Relaxed structures: ZnSe

Films of ZnSe with (11-20) faces were cut to different thicknesses. Each has the bulk's composition, and bare surfaces. The in-plane lattice was held at the bulk's, and all atoms relaxed.

The (11-20) surface of ZnSe (R3m), 4.0 Å film, relaxed in HSE06:
16
Lattice="13.391 -0.0015 0 -1.2114 6.8723 0 0 0 14.9902" pbc="T T F"
Se 3.989 1.724 6.344
Se 10.489 2.974 6.308
Se -0.079 5.776 6.3
Se 7.656 0.143 6.354
Zn 2.074 6.441 7.13
Zn 9.775 0.871 7.216
Zn 6.236 1.892 7.162
Zn 12.622 3.651 7.187
Zn 13.228 0.215 7.803
Zn 9.169 4.307 7.774
Zn 5.63 5.328 7.828
Zn 2.68 3.004 7.86
Se 7.05 3.579 8.637
Se 3.384 5.16 8.647
Se 0.527 2.34 8.69
Se 9.884 6.411 8.682

The (11-20) surface of ZnSe (R3m), 4.0 Å film, relaxed in PBEsol:
16
Lattice="13.2375 0 0 -1.1967 6.7891 0 0 0 14.9902" pbc="T T F"
Se 7.568 0.154 6.346
Se 3.945 1.697 6.335
Se 10.373 2.935 6.3
Se -0.078 5.706 6.291
Zn 2.047 6.358 7.149
Zn 9.667 0.856 7.226
Zn 6.161 1.88 7.179
Zn 12.477 3.609 7.199
Zn 13.076 0.214 7.791
Zn 2.645 2.964 7.841
Zn 9.069 4.25 7.764
Zn 5.563 5.275 7.811
Se 6.97 3.548 8.644
Se 0.52 2.312 8.699
Se 3.346 5.091 8.655
Se 9.774 6.33 8.69

The (11-20) surface of ZnSe (R3m), 6.0 Å film, relaxed in HSE06:
24
Lattice="13.391 -0.0015 0 -1.2114 6.8723 0 0 0 16.9804" pbc="T T F"
Se 10.362 3.093 6.334
Se -0.22 5.914 6.342
Se 6.403 6.855 6.345
Se 3.878 1.872 6.354
Zn 9.772 0.858 6.883
Zn 6.201 1.828 6.869
Zn 12.62 3.653 6.892
Zn 2.028 6.494 6.878
Se 0.538 2.383 8.49
Zn 3.039 2.782 8.49
Se 6.974 3.503 8.49
Zn 9.448 3.899 8.49
Se 3.375 5.255 8.49
Zn 5.865 5.765 8.49
Se 9.825 6.399 8.49
Zn -1.101 6.79 8.49
Zn 9.772 0.858 10.097
Zn 6.201 1.828 10.111
Zn 12.62 3.653 10.089
Zn 2.028 6.494 10.103
Se 3.878 1.872 10.626
Se 10.362 3.093 10.646
Se -0.22 5.914 10.639
Se 6.403 6.855 10.635

The (11-20) surface of ZnSe (R3m), 6.0 Å film, relaxed in PBEsol:
24
Lattice="13.2375 0 0 -1.1967 6.7891 0 0 0 16.9804" pbc="T T F"
Se 10.237 3.07 6.341
Se -0.221 5.85 6.349
Se 3.832 1.848 6.365
Se 6.334 6.767 6.356
Zn 9.654 0.865 6.936
Zn 6.127 1.793 6.923
Zn 12.465 3.622 6.945
Zn 1.998 6.417 6.931
Se 0.542 2.34 8.49
Zn 3.011 2.723 8.49
Se 6.899 3.481 8.49
Zn 9.35 3.839 8.49
Se 3.352 5.17 8.49
Zn 5.797 5.72 8.49
Se 9.727 6.311 8.49
Zn -1.073 6.69 8.49
Zn 9.654 0.865 10.044
Zn 12.465 3.622 10.036
Zn 1.998 6.417 10.049
Zn 6.127 1.793 10.058
Se 3.832 1.848 10.615
Se 10.237 3.07 10.64
Se -0.221 5.85 10.632
Se 6.334 6.767 10.624

The (11-20) surface of ZnSe (R3m), 6.0 Å film, relaxed in r2SCAN:
24
Lattice="13.3147 0.0002 0 -1.2036 6.828 0 0 0 16.9804" pbc="T T F"
Se 10.303 3.074 6.341
Se -0.216 5.877 6.348
Se 3.858 1.86 6.364
Se 6.369 6.812 6.355
Zn 9.712 0.859 6.913
Zn 6.165 1.811 6.899
Zn 12.541 3.638 6.919
Zn 2.013 6.457 6.905
Se 0.537 2.363 8.49
Zn 3.021 2.755 8.49
Se 6.939 3.491 8.49
Zn 9.4 3.868 8.49
Se 3.36 5.213 8.49
Zn 5.828 5.737 8.49
Se 9.778 6.353 8.49
Zn -1.087 6.74 8.49
Zn 9.712 0.859 10.068
Zn 6.165 1.811 10.082
Zn 12.541 3.638 10.061
Zn 2.013 6.457 10.075
Se 3.858 1.86 10.617
Se 10.303 3.074 10.64
Se -0.216 5.877 10.632
Se 6.369 6.812 10.625

The (11-20) surface of ZnSe (R3m), 8.0 Å film, relaxed in HSE06:
32
Lattice="13.391 -0.0015 0 -1.2114 6.8723 0 0 0 18.9706" pbc="T T F"
Se 7.6 0.044 6.318
Se 3.866 1.85 6.324
Se 10.377 3.069 6.281
Se -0.222 5.89 6.288
Zn 1.987 6.505 6.943
Zn 9.738 0.886 6.987
Zn 6.163 1.835 6.954
Zn 12.588 3.67 6.976
Zn 9.407 3.965 8.328
Zn -1.143 6.831 8.342
Zn 2.956 2.808 8.367
Zn 5.793 5.729 8.354
Se 0.496 2.397 8.548
Se 6.961 3.533 8.503
Se 3.336 5.256 8.508
Se 9.806 6.42 8.545
Se 10.412 2.984 10.425
Se -0.11 5.833 10.423
Se 7.567 0.097 10.467
Se 3.942 1.82 10.462
Zn 10.013 0.529 10.643
Zn 6.399 2.293 10.617
Zn -0.537 3.395 10.629
Zn 2.351 6.244 10.604
Zn 13.194 0.234 11.995
Zn 2.592 3.069 12.028
Zn 9.132 4.322 11.984
Zn 5.557 5.271 12.017
Se 3.261 5.287 12.647
Se 0.384 2.454 12.683
Se 6.995 3.48 12.652
Se 9.771 6.505 12.69

The (11-20) surface of ZnSe (R3m), 8.0 Å film, relaxed in PBEsol:
32
Lattice="13.2375 0 0 -1.1967 6.7891 0 0 0 18.9706" pbc="T T F"
Se 7.517 0.04 6.344
Se 3.819 1.831 6.348
Se 10.254 3.041 6.299
Se -0.225 5.825 6.305
Zn 9.618 0.892 7.046
Zn 6.087 1.8 7.011
Zn 12.433 3.64 7.034
Zn 1.952 6.433 7
Zn 9.309 3.906 8.345
Zn 2.927 2.76 8.385
Zn 5.727 5.678 8.375
Zn -1.12 6.737 8.356
Se 6.886 3.504 8.515
Se 3.305 5.182 8.523
Se 0.496 2.361 8.564
Se 9.703 6.336 8.56
Se 3.904 1.788 10.448
Se 10.302 2.941 10.41
Se -0.102 5.755 10.406
Se 7.484 0.109 10.456
Zn 9.908 0.512 10.625
Zn 6.325 2.284 10.596
Zn -0.522 3.343 10.614
Zn 2.329 6.154 10.586
Zn 13.031 0.245 11.937
Zn 9.02 4.287 11.925
Zn 2.551 3.039 11.97
Zn 5.489 5.195 11.959
Se 6.918 3.434 12.627
Se 3.221 5.225 12.623
Se 0.373 2.431 12.666
Se 9.656 6.436 12.672

The (11-20) surface of ZnSe (R3m), 10.0 Å film, relaxed in HSE06:
40
Lattice="13.391 -0.0015 0 -1.2114 6.8723 0 0 0 20.9609" pbc="T T F"
Se 7.576 0.033 6.323
Se 3.846 1.87 6.325
Se 10.338 3.089 6.298
Se -0.246 5.911 6.3
Zn 9.717 0.889 6.94
Zn 6.148 1.839 6.919
Zn 12.566 3.679 6.932
Zn 1.972 6.518 6.91
Zn 2.949 2.814 8.391
Zn 9.399 3.953 8.388
Zn 5.781 5.744 8.389
Zn -1.145 6.825 8.39
Se 0.491 2.395 8.478
Se 6.948 3.548 8.457
Se 3.328 5.26 8.464
Se 9.804 6.412 8.473
Se 7.57 0.105 10.48
Zn 10.015 0.558 10.48
Se 3.902 1.835 10.48
Zn 6.349 2.268 10.48
Se 10.403 3.008 10.48
Zn -0.536 3.41 10.48
Se -0.153 5.859 10.48
Zn 2.299 6.254 10.48
Se 0.491 2.395 12.483
Se 6.948 3.548 12.503
Se 3.328 5.26 12.497
Se 9.804 6.412 12.488
Zn 2.949 2.814 12.57
Zn 9.399 3.953 12.573
Zn 5.781 5.744 12.572
Zn -1.145 6.825 12.571
Zn 9.717 0.889 14.02
Zn 6.148 1.839 14.042
Zn 12.566 3.679 14.029
Zn 1.972 6.518 14.051
Se 7.576 0.033 14.638
Se 3.846 1.87 14.636
Se 10.338 3.089 14.663
Se -0.246 5.911 14.661

The (11-20) surface of ZnSe (R3m), 10.0 Å film, relaxed in PBEsol:
40
Lattice="13.2375 0 0 -1.1967 6.7891 0 0 0 20.9609" pbc="T T F"
Se 10.213 3.065 6.33
Se -0.25 5.847 6.331
Se 7.492 0.028 6.36
Se 3.8 1.849 6.362
Zn 9.598 0.896 7.014
Zn 6.073 1.803 6.993
Zn 12.409 3.65 7.004
Zn 1.939 6.445 6.984
Zn 2.918 2.766 8.417
Zn 9.296 3.898 8.414
Zn 5.714 5.69 8.416
Zn -1.124 6.733 8.415
Se 0.491 2.359 8.505
Se 6.871 3.518 8.485
Se 3.297 5.184 8.492
Se 9.701 6.329 8.5
Se 7.488 0.109 10.48
Zn 9.906 0.553 10.48
Se 3.861 1.806 10.48
Zn 6.279 2.245 10.48
Se 10.288 2.973 10.48
Zn -0.526 3.365 10.48
Se -0.146 5.786 10.48
Zn 2.276 6.172 10.48
Se 0.491 2.359 12.456
Zn 2.918 2.766 12.543
Se 6.871 3.518 12.476
Zn 9.296 3.898 12.547
Se 3.297 5.184 12.469
Zn 5.714 5.69 12.545
Se 9.701 6.329 12.461
Zn -1.124 6.733 12.546
Zn 9.598 0.896 13.947
Zn 6.073 1.803 13.968
Zn 12.409 3.65 13.956
Zn 1.939 6.445 13.977
Se 7.492 0.028 14.601
Se 3.8 1.849 14.599
Se 10.213 3.065 14.631
Se -0.25 5.847 14.63

The (11-20) surface of ZnSe (R3m), 10.0 Å film, relaxed in r2SCAN:
40
Lattice="13.3147 0.0002 0 -1.2036 6.828 0 0 0 20.9609" pbc="T T F"
Se 7.534 0.032 6.346
Se 3.827 1.861 6.348
Se 10.279 3.071 6.318
Se -0.243 5.874 6.32
Zn 1.956 6.483 6.947
Zn 9.656 0.89 6.98
Zn 6.111 1.821 6.959
Zn 12.486 3.666 6.969
Zn 2.931 2.792 8.405
Zn 9.349 3.924 8.402
Zn 5.746 5.712 8.404
Zn -1.134 6.778 8.403
Se 0.49 2.378 8.49
Se 6.911 3.531 8.472
Se 3.311 5.223 8.477
Se 9.754 6.368 8.486
Se 7.53 0.106 10.48
Zn 9.961 0.554 10.48
Se 3.881 1.822 10.48
Zn 6.313 2.255 10.48
Se 10.347 2.988 10.48
Zn -0.531 3.385 10.48
Se -0.149 5.82 10.48
Zn 2.286 6.213 10.48
Se 0.49 2.378 12.471
Se 6.911 3.531 12.489
Se 3.311 5.223 12.483
Se 9.754 6.368 12.475
Zn 2.931 2.792 12.556
Zn 9.349 3.924 12.559
Zn 5.746 5.712 12.557
Zn -1.134 6.778 12.558
Zn 9.656 0.89 13.981
Zn 6.111 1.821 14.002
Zn 12.486 3.666 13.992
Zn 1.956 6.483 14.013
Se 7.534 0.032 14.615
Se 3.827 1.861 14.613
Se 10.279 3.071 14.643
Se -0.243 5.874 14.641
